Trigonal Ca2TaZrO6 from first principles

This crystal was derived from Ca2TaPbO6 (R3) by replacing Pb by Zr.

PBEsol: plane-wave DFT (our DFT code), gave the structure
MACE-MPA-0: machine-learned potential, relaxed for itself

Computing times, on virtual CPUs of a shared AMD EPYC server
Method | k-points | One run
PBEsol (our DFT code) | 7×7×7 | 46 s on 1 CPU
MS-PBEl (VASP) | 7×7×7 | not given
r2SCAN (VASP) | 7×7×7 | not given
HSE06 (our DFT code) | 7×7×7 | 68 s on 6 CPUs
MACE-MPA-0 | n/a | under 1 s on 1 CPU
One run is the wall time to compute the 10-atom cell from scratch, at fixed geometry with those k-points, plus any analysis of its bands, orbitals and charges, which differs between methods.

The density of states is a broadened average over interpolated bands, and can be 20% or more from the value at the Fermi level itself.

data_Ca2TaZrO6
_symmetry_space_group_name_H-M 'R3'
_symmetry_Int_Tables_number 146
_cell_length_a 5.606
_cell_length_b 5.606
_cell_length_c 13.999
_cell_angle_alpha 90
_cell_angle_beta 90
_cell_angle_gamma 120
loop_
_atom_site_label
_atom_site_fract_x
_atom_site_fract_y
_atom_site_fract_z
O1 0.3332 0.0792 0.1162
O2 0.264 0.3503 0.2859
Ca1 0 0 0.9797
Ca2 0 0 0.4803
Ta1 0 0 0.7066
Zr1 0 0 0.2077

Property | Method and value
Formation energy (eV/atom) | PBEsol gives −3.123, MACE-MPA-0 gives −3.191
Volume per atom (Å³) | PBEsol gives 12.70, MACE-MPA-0 gives 13.22
Bulk modulus (GPa) | MACE-MPA-0 gives 136
Density of states at E_F (states/eV per atom) | PBEsol gives 0.29

It has no band gap in PBEsol, and the states at the Fermi level are mainly Ta d and Zr d. It has none in HSE06 either.

At 0 K, MACE-MPA-0 finds no imaginary vibration in a supercell of 80 atoms.